Relaxed structures: C14H14Cl2N2OZn

Hydrostatic pressure was applied to C14H14Cl2N2OZn. The atoms and the lattice relaxed at each pressure.

C14H14Cl2N2OZn (P-1), relaxed in r2SCAN+D3(BJ):
{"group": "P-1", "cell": {"a": 7.638, "b": 9.051, "c": 10.469, "alpha": 94.57, "beta": 92.29, "gamma": 95.26}, "sites": [["C", "2i", 0.1847, 0.8072, 0.9316], ["C", "2i", 0.1865, 0.391, 0.2438], ["C", "2i", 0.192, 0.298, 0.3422], ["C", "2i", 0.1999, 0.8851, 0.8225], ["C", "2i", 0.2092, 0.5706, 0.0314], ["C", "2i", 0.2203, 0.6594, 0.9223], ["C", "2i", 0.2417, 0.3444, 0.1223], ["C", "2i", 0.2503, 0.8146, 0.7097], ["C", "2i", 0.251, 0.1565, 0.3235], ["C", "2i", 0.2546, 0.0562, 0.4303], ["C", "2i", 0.2831, 0.6644, 0.7081], ["C", "2i", 0.3008, 0.2031, 0.1026], ["C", "2i", 0.3056, 0.1111, 0.202], ["C", "2i", 0.3601, 0.6545, 0.4906], ["Cl", "2i", 0.0319, 0.2447, 0.7343], ["Cl", "2i", 0.4939, 0.7547, 0.2181], ["H", "2i", 0.1348, 0.9792, 0.4236], ["H", "2i", 0.1383, 0.4991, 0.262], ["H", "2i", 0.1455, 0.8576, 0.0219], ["H", "2i", 0.1498, 0.3352, 0.4363], ["H", "2i", 0.1711, 0.0001, 0.824], ["H", "2i", 0.1727, 0.6253, 0.1209], ["H", "2i", 0.2379, 0.6898, 0.4509], ["H", "2i", 0.2617, 0.1189, 0.5241], ["H", "2i", 0.2626, 0.8738, 0.6246], ["H", "2i", 0.3472, 0.1681, 0.0094], ["H", "2i", 0.3549, 0.003, 0.1862], ["H", "2i", 0.365, 0.988, 0.4228], ["H", "2i", 0.4093, 0.5717, 0.4245], ["H", "2i", 0.459, 0.749, 0.5089], ["N", "2i", 0.2433, 0.4333, 0.0182], ["N", "2i", 0.2676, 0.5897, 0.8121], ["O", "2i", 0.33, 0.5826, 0.6063], ["Zn", "2i", 0.2776, 0.3674, 0.8264]]}

C14H14Cl2N2OZn (P-1), at 1 GPa, relaxed in r2SCAN+D3(BJ):
{"group": "P-1", "cell": {"a": 7.324, "b": 8.897, "c": 10.402, "alpha": 94.8, "beta": 90.17, "gamma": 97.18}, "sites": [["C", "2i", 0.1841, 0.8113, 0.9384], ["C", "2i", 0.1869, 0.3913, 0.2519], ["C", "2i", 0.1919, 0.298, 0.3515], ["C", "2i", 0.1984, 0.8899, 0.828], ["C", "2i", 0.2086, 0.5709, 0.0373], ["C", "2i", 0.221, 0.6619, 0.928], ["C", "2i", 0.2407, 0.3423, 0.128], ["C", "2i", 0.2491, 0.154, 0.3311], ["C", "2i", 0.2494, 0.8188, 0.7131], ["C", "2i", 0.2532, 0.0532, 0.4389], ["C", "2i", 0.2835, 0.667, 0.7106], ["C", "2i", 0.2977, 0.1984, 0.1065], ["C", "2i", 0.3018, 0.1062, 0.207], ["C", "2i", 0.36, 0.6566, 0.4893], ["Cl", "2i", 0.0277, 0.2405, 0.7304], ["Cl", "2i", 0.4907, 0.7615, 0.2192], ["H", "2i", 0.1293, 0.9705, 0.4349], ["H", "2i", 0.14, 0.5014, 0.2712], ["H", "2i", 0.1434, 0.8618, 0.0304], ["H", "2i", 0.1509, 0.337, 0.4475], ["H", "2i", 0.1676, 0.0059, 0.83], ["H", "2i", 0.1694, 0.6251, 0.1283], ["H", "2i", 0.2314, 0.6867, 0.4518], ["H", "2i", 0.2591, 0.1178, 0.5329], ["H", "2i", 0.2599, 0.8784, 0.6268], ["H", "2i", 0.3438, 0.1618, 0.0114], ["H", "2i", 0.3499, 0.9962, 0.19], ["H", "2i", 0.3697, 0.9878, 0.4289], ["H", "2i", 0.4143, 0.5742, 0.4224], ["H", "2i", 0.4608, 0.7569, 0.5053], ["N", "2i", 0.2434, 0.4319, 0.0228], ["N", "2i", 0.2701, 0.5919, 0.8158], ["O", "2i", 0.3292, 0.5832, 0.6068], ["Zn", "2i", 0.2788, 0.3668, 0.8292]]}

C14H14Cl2N2OZn (P-1), at 2 GPa, relaxed in r2SCAN+D3(BJ):
{"group": "P-1", "cell": {"a": 7.087, "b": 8.795, "c": 10.373, "alpha": 85.13, "beta": 88.13, "gamma": 81.59}, "sites": [["C", "2i", 0.183, 0.1848, 0.9434], ["C", "2i", 0.188, 0.6083, 0.2567], ["C", "2i", 0.1931, 0.7023, 0.3566], ["C", "2i", 0.196, 0.106, 0.8321], ["C", "2i", 0.2079, 0.428, 0.0414], ["C", "2i", 0.2214, 0.3352, 0.9323], ["C", "2i", 0.2403, 0.6585, 0.1308], ["C", "2i", 0.2466, 0.1778, 0.7153], ["C", "2i", 0.2492, 0.848, 0.3345], ["C", "2i", 0.255, 0.9498, 0.442], ["C", "2i", 0.2822, 0.3308, 0.7123], ["C", "2i", 0.2962, 0.8043, 0.1076], ["C", "2i", 0.3, 0.897, 0.2082], ["C", "2i", 0.3568, 0.343, 0.4885], ["Cl", "2i", 0.0287, 0.7614, 0.726], ["Cl", "2i", 0.4869, 0.2349, 0.2203], ["H", "2i", 0.1271, 0.0357, 0.4414], ["H", "2i", 0.1415, 0.1341, 0.0367], ["H", "2i", 0.142, 0.4968, 0.2773], ["H", "2i", 0.1535, 0.6624, 0.4543], ["H", "2i", 0.1636, 0.9894, 0.8344], ["H", "2i", 0.1662, 0.3746, 0.1335], ["H", "2i", 0.2227, 0.3169, 0.4533], ["H", "2i", 0.255, 0.1184, 0.6282], ["H", "2i", 0.2616, 0.8845, 0.5362], ["H", "2i", 0.3416, 0.8416, 0.0107], ["H", "2i", 0.3472, 0.0083, 0.1898], ["H", "2i", 0.3757, 0.0139, 0.428], ["H", "2i", 0.4153, 0.425, 0.4209], ["H", "2i", 0.4588, 0.2387, 0.502], ["N", "2i", 0.2434, 0.5684, 0.0251], ["N", "2i", 0.2706, 0.4059, 0.8184], ["O", "2i", 0.3263, 0.4163, 0.6073], ["Zn", "2i", 0.2801, 0.6324, 0.8306]]}

C14H14Cl2N2OZn (P-1), at 2 GPa, relaxed in HSE06+D3(BJ):
{"group": "P-1", "cell": {"a": 7.14, "b": 8.814, "c": 10.318, "alpha": 85.03, "beta": 88.5, "gamma": 82.46}, "sites": [["C", "2i", 0.1826, 0.1845, 0.9433], ["C", "2i", 0.1873, 0.6073, 0.2562], ["C", "2i", 0.1925, 0.7013, 0.3561], ["C", "2i", 0.1946, 0.106, 0.8317], ["C", "2i", 0.2096, 0.4265, 0.0415], ["C", "2i", 0.2215, 0.334, 0.9315], ["C", "2i", 0.2405, 0.6567, 0.1303], ["C", "2i", 0.2451, 0.1776, 0.7149], ["C", "2i", 0.2493, 0.8463, 0.3336], ["C", "2i", 0.2548, 0.9479, 0.4411], ["C", "2i", 0.2814, 0.33, 0.7115], ["C", "2i", 0.2971, 0.8017, 0.1068], ["C", "2i", 0.3011, 0.8946, 0.2072], ["C", "2i", 0.3561, 0.342, 0.4882], ["Cl", "2i", 0.0284, 0.7593, 0.7251], ["Cl", "2i", 0.4887, 0.2323, 0.2193], ["H", "2i", 0.1285, 0.0324, 0.4393], ["H", "2i", 0.1407, 0.4958, 0.2772], ["H", "2i", 0.1419, 0.1334, 0.037], ["H", "2i", 0.1525, 0.6617, 0.454], ["H", "2i", 0.1621, 0.9894, 0.8341], ["H", "2i", 0.1705, 0.3719, 0.1343], ["H", "2i", 0.2237, 0.3143, 0.4521], ["H", "2i", 0.2536, 0.1182, 0.6276], ["H", "2i", 0.2605, 0.8832, 0.536], ["H", "2i", 0.343, 0.839, 0.0097], ["H", "2i", 0.3489, 0.0058, 0.1884], ["H", "2i", 0.375, 0.0125, 0.4278], ["H", "2i", 0.4144, 0.4238, 0.4198], ["H", "2i", 0.457, 0.2389, 0.5016], ["N", "2i", 0.2431, 0.5662, 0.0249], ["N", "2i", 0.2698, 0.4045, 0.8175], ["O", "2i", 0.3263, 0.4143, 0.6062], ["Zn", "2i", 0.2796, 0.632, 0.8285]]}

C14H14Cl2N2OZn (P-1), at 3 GPa, relaxed in r2SCAN+D3(BJ):
{"group": "P-1", "cell": {"a": 6.901, "b": 8.72, "c": 10.371, "alpha": 85.16, "beta": 85.96, "gamma": 80.73}, "sites": [["C", "2i", 0.1826, 0.1806, 0.9469], ["C", "2i", 0.1905, 0.6067, 0.2599], ["C", "2i", 0.1932, 0.102, 0.8348], ["C", "2i", 0.1957, 0.7016, 0.3598], ["C", "2i", 0.2084, 0.4256, 0.0442], ["C", "2i", 0.222, 0.3318, 0.935], ["C", "2i", 0.2407, 0.6579, 0.1324], ["C", "2i", 0.2432, 0.1746, 0.7168], ["C", "2i", 0.2497, 0.849, 0.3357], ["C", "2i", 0.2571, 0.9521, 0.4425], ["C", "2i", 0.2801, 0.3284, 0.7132], ["C", "2i", 0.2944, 0.8055, 0.1074], ["C", "2i", 0.2981, 0.8989, 0.2077], ["C", "2i", 0.3537, 0.3422, 0.4874], ["Cl", "2i", 0.0322, 0.7612, 0.7219], ["Cl", "2i", 0.4842, 0.2319, 0.2205], ["H", "2i", 0.128, 0.0426, 0.4433], ["H", "2i", 0.1408, 0.1295, 0.0413], ["H", "2i", 0.1459, 0.4937, 0.2818], ["H", "2i", 0.1582, 0.6608, 0.4588], ["H", "2i", 0.1592, 0.985, 0.8376], ["H", "2i", 0.1657, 0.3727, 0.1375], ["H", "2i", 0.2148, 0.32, 0.4547], ["H", "2i", 0.2491, 0.1155, 0.6291], ["H", "2i", 0.2602, 0.8873, 0.537], ["H", "2i", 0.3383, 0.8437, 0.0091], ["H", "2i", 0.3437, 0.0116, 0.1879], ["H", "2i", 0.3841, 0.0126, 0.4258], ["H", "2i", 0.4173, 0.4236, 0.4195], ["H", "2i", 0.4561, 0.2346, 0.4983], ["N", "2i", 0.2436, 0.5671, 0.0266], ["N", "2i", 0.271, 0.4031, 0.82], ["O", "2i", 0.3229, 0.4154, 0.6074], ["Zn", "2i", 0.281, 0.6304, 0.8314]]}

C14H14Cl2N2OZn (P-1), at 3 GPa, relaxed in HSE06+D3(BJ):
{"group": "P-1", "cell": {"a": 6.947, "b": 8.728, "c": 10.318, "alpha": 85.08, "beta": 86.43, "gamma": 81.34}, "sites": [["C", "2i", 0.1826, 0.1803, 0.9464], ["C", "2i", 0.1892, 0.6062, 0.2596], ["C", "2i", 0.1928, 0.1018, 0.8341], ["C", "2i", 0.1945, 0.7009, 0.3595], ["C", "2i", 0.2092, 0.4245, 0.0441], ["C", "2i", 0.2221, 0.3308, 0.9342], ["C", "2i", 0.2403, 0.6565, 0.1321], ["C", "2i", 0.2429, 0.1743, 0.7161], ["C", "2i", 0.2497, 0.8477, 0.3352], ["C", "2i", 0.2567, 0.9506, 0.4421], ["C", "2i", 0.2804, 0.3276, 0.7124], ["C", "2i", 0.2954, 0.8032, 0.107], ["C", "2i", 0.2993, 0.8968, 0.2072], ["C", "2i", 0.3538, 0.3415, 0.4871], ["Cl", "2i", 0.0305, 0.7602, 0.7216], ["Cl", "2i", 0.4856, 0.23, 0.2197], ["H", "2i", 0.1288, 0.0399, 0.442], ["H", "2i", 0.1413, 0.1289, 0.041], ["H", "2i", 0.1438, 0.4934, 0.2817], ["H", "2i", 0.1561, 0.6605, 0.4586], ["H", "2i", 0.159, 0.9848, 0.8368], ["H", "2i", 0.168, 0.3708, 0.1378], ["H", "2i", 0.2165, 0.3175, 0.4536], ["H", "2i", 0.2493, 0.1152, 0.6282], ["H", "2i", 0.2595, 0.8858, 0.5371], ["H", "2i", 0.3402, 0.8412, 0.0086], ["H", "2i", 0.3459, 0.0092, 0.1873], ["H", "2i", 0.3828, 0.0117, 0.4263], ["H", "2i", 0.416, 0.4233, 0.4186], ["H", "2i", 0.4558, 0.235, 0.498], ["N", "2i", 0.2433, 0.5653, 0.0266], ["N", "2i", 0.2708, 0.4019, 0.8191], ["O", "2i", 0.3237, 0.4136, 0.6063], ["Zn", "2i", 0.2808, 0.6305, 0.8296]]}
